Relaxed structures: Nb5Mo7Pt2Al2

One point defect at a time was put into Nb5Mo7Pt2Al2: Al vacancy (next to 7 Mo and 5 Nb); Mo-on-Al antisite (next to 7 Mo and 5 Nb). The perfect cell has 32 atoms. Its lattice was held, and the atoms relaxed.

Nb5Mo7Pt2Al2 (Pm), relaxed in r2SCAN:
{"group": "Pm", "cell": {"a": 7.128, "b": 5.073, "c": 7.132, "beta": 90.02}, "sites": [["Al", "1a", 0.5015, 0, 0.5017], ["Al", "1b", 0.5015, 0.5, 0.9986], ["Mo", "1a", 0.1273, 0, 0.3802], ["Mo", "1a", 0.3798, 0, 0.1263], ["Mo", "1a", 0.6213, 0, 0.8736], ["Mo", "1a", 0.8708, 0, 0.619], ["Mo", "1b", 0.1266, 0.5, 0.1142], ["Mo", "1b", 0.6226, 0.5, 0.6298], ["Mo", "1b", 0.8698, 0.5, 0.8802], ["Nb", "1b", 0.3752, 0.5, 0.3733], ["Nb", "2c", 0.2483, 0.2493, 0.7516], ["Nb", "2c", 0.7532, 0.2496, 0.2498], ["Pt", "1a", 0.0005, 0, 0.9994], ["Pt", "1b", 0, 0.5, 0.5006]]}

Nb5Mo7Pt2Al2 (Pm), relaxed in PBEsol:
{"group": "Pm", "cell": {"a": 7.086, "b": 5.034, "c": 7.091, "beta": 90.02}, "sites": [["Al", "1a", 0.5015, 0, 0.5016], ["Al", "1b", 0.5015, 0.5, 0.9986], ["Mo", "1a", 0.127, 0, 0.3785], ["Mo", "1a", 0.3787, 0, 0.126], ["Mo", "1a", 0.6221, 0, 0.8739], ["Mo", "1a", 0.8711, 0, 0.6205], ["Mo", "1b", 0.1266, 0.5, 0.1164], ["Mo", "1b", 0.6229, 0.5, 0.6291], ["Mo", "1b", 0.8706, 0.5, 0.8788], ["Nb", "1b", 0.375, 0.5, 0.3738], ["Nb", "2c", 0.2478, 0.2493, 0.7516], ["Nb", "2c", 0.7536, 0.2495, 0.2497], ["Pt", "1a", 0.0004, 0, 0.9995], ["Pt", "1b", 0.9997, 0.5, 0.5007]]}

A neutral Al vacancy (next to 7 Mo and 5 Nb) in Nb5Mo7Pt2Al2 (Pm), 32-atom cell, relaxed in r2SCAN:
31
Lattice="-0.0012 5.0734 7.1281 -0.0012 -5.0734 7.1281 7.1316 -5.0734 -0.0012" pbc="T T T"
Pt 3.553 -2.537 0.017
Nb 5.412 -3.796 1.817
Nb 2.67 -2.537 2.669
Mo 0.895 -0.026 2.718
Al 3.58 -5.078 3.577
Mo 6.247 -5.026 4.398
Mo 4.492 -2.537 4.466
Nb 1.766 1.278 5.344
Nb 1.788 -3.812 5.377
Nb 1.788 -1.261 5.377
Mo 6.265 -7.61 6.212
Mo 4.425 -5.116 6.209
Mo 6.276 -2.537 6.16
Mo 4.425 0.042 6.209
Pt 7.125 -5.058 7.122
Pt 3.6 -2.537 7.13
Pt 7.125 -0.015 7.122
Mo 2.706 -5.064 8.035
Mo 0.842 -2.537 7.972
Mo 2.706 -0.01 8.035
Mo 0.787 2.537 8.037
Nb 5.411 -6.351 8.945
Nb 5.338 -3.812 8.894
Nb 5.338 -1.261 8.894
Nb 2.585 -2.537 9.817
Mo 0.894 0.026 9.846
Al 3.578 -5.069 10.705
Al 7.107 -2.537 10.711
Mo 6.246 -5.121 11.526
Mo 4.476 -2.537 11.561
Nb 1.765 -1.278 12.472

A neutral Al vacancy (next to 7 Mo and 5 Nb) in Nb5Mo7Pt2Al2 (Pm), 32-atom cell, relaxed in PBEsol:
31
Lattice="-0.0011 5.0342 7.0857 -0.0011 -5.0342 7.0857 7.0914 -5.0342 -0.0012" pbc="T T T"
Pt 3.543 -2.517 0.012
Nb 5.379 -3.765 1.806
Nb 2.658 -2.517 2.652
Mo 0.887 -0.015 2.695
Al 3.559 -5.038 3.554
Mo 6.212 -4.991 4.381
Mo 4.465 -2.517 4.436
Nb 1.777 -3.783 5.346
Nb 1.777 -1.251 5.346
Nb 1.756 1.268 5.315
Mo 6.234 -2.517 6.133
Mo 6.222 -7.551 6.176
Mo 4.412 -5.066 6.174
Mo 4.412 0.032 6.174
Pt 7.085 -5.024 7.08
Pt 3.57 -2.517 7.087
Pt 7.085 -0.01 7.08
Mo 0.846 -2.517 7.936
Mo 2.677 -5.03 7.985
Mo 2.677 -0.004 7.985
Mo 0.8 2.517 7.986
Nb 5.309 -3.784 8.837
Nb 5.309 -1.25 8.837
Nb 5.378 -6.303 8.891
Nb 2.577 -2.517 9.757
Mo 0.886 0.015 9.78
Al 3.557 -5.03 10.64
Al 7.068 -2.517 10.644
Mo 6.211 -5.077 11.467
Mo 4.446 -2.517 11.493
Nb 1.754 -1.268 12.4

A neutral Mo-on-Al antisite (next to 7 Mo and 5 Nb) in Nb5Mo7Pt2Al2 (Pm), 32-atom cell, relaxed in r2SCAN:
32
Lattice="-0.0012 5.0734 7.1281 -0.0012 -5.0734 7.1281 7.1316 -5.0734 -0.0012" pbc="T T T"
Pt 7.126 -5.07 0
Pt 3.57 -2.537 0.003
Nb 5.339 -3.797 1.76
Nb 2.66 -2.537 2.67
Mo 0.906 -0.028 2.71
Al 7.123 -7.61 3.575
Al 3.579 -5.073 3.574
Mo 7.121 -2.537 3.571
Mo 6.226 -5.1 4.425
Mo 4.494 -2.537 4.456
Nb 1.776 -3.808 5.353
Nb 1.776 -1.265 5.353
Nb 1.796 1.28 5.374
Mo 6.275 -7.61 6.214
Mo 4.414 -5.065 6.207
Mo 6.25 -2.537 6.195
Mo 4.414 -0.008 6.207
Pt 7.125 -5.076 7.128
Pt 3.574 -2.537 7.123
Mo 2.702 -5.053 8.038
Mo 0.845 -2.537 8.042
Mo 2.702 -0.02 8.038
Mo 0.817 2.537 8.014
Nb 5.338 -6.35 8.888
Nb 5.369 -3.807 8.91
Nb 5.369 -1.266 8.91
Nb 2.657 -2.537 9.788
Mo 0.905 0.028 9.838
Al 3.577 -5.074 10.702
Mo 6.224 -5.046 11.553
Mo 4.488 -2.537 11.575
Nb 1.795 -1.28 12.502

A neutral Mo-on-Al antisite (next to 7 Mo and 5 Nb) in Nb5Mo7Pt2Al2 (Pm), 32-atom cell, relaxed in PBEsol:
32
Lattice="-0.0011 5.0342 7.0857 -0.0011 -5.0342 7.0857 7.0914 -5.0342 -0.0012" pbc="T T T"
Pt 7.087 -5.031 -0.001
Nb 5.311 -3.768 1.75
Nb 2.648 -2.517 2.651
Mo 0.899 -0.023 2.689
Mo 7.083 -2.517 3.549
Al 7.082 -7.551 3.553
Al 3.558 -5.034 3.553
Mo 6.192 -5.056 4.402
Mo 4.46 -2.517 4.429
Nb 1.765 -3.779 5.325
Nb 1.765 -1.255 5.325
Nb 1.785 1.269 5.343
Mo 6.231 -7.551 6.179
Mo 4.402 -5.027 6.173
Mo 6.212 -2.517 6.159
Mo 4.402 -0.007 6.173
Pt 3.548 -7.551 7.087
Pt 7.086 -5.037 7.085
Pt 3.555 -2.517 7.078
Mo 2.674 -5.015 7.987
Mo 0.848 -2.517 7.995
Mo 2.674 -0.019 7.987
Mo 0.824 2.517 7.968
Nb 5.31 -6.3 8.835
Nb 5.339 -3.778 8.853
Nb 5.339 -1.256 8.853
Nb 2.648 -2.517 9.729
Mo 0.898 0.023 9.775
Al 3.557 -5.034 10.638
Mo 6.191 -5.012 11.488
Mo 4.458 -2.517 11.509
Nb 1.784 -1.269 12.429
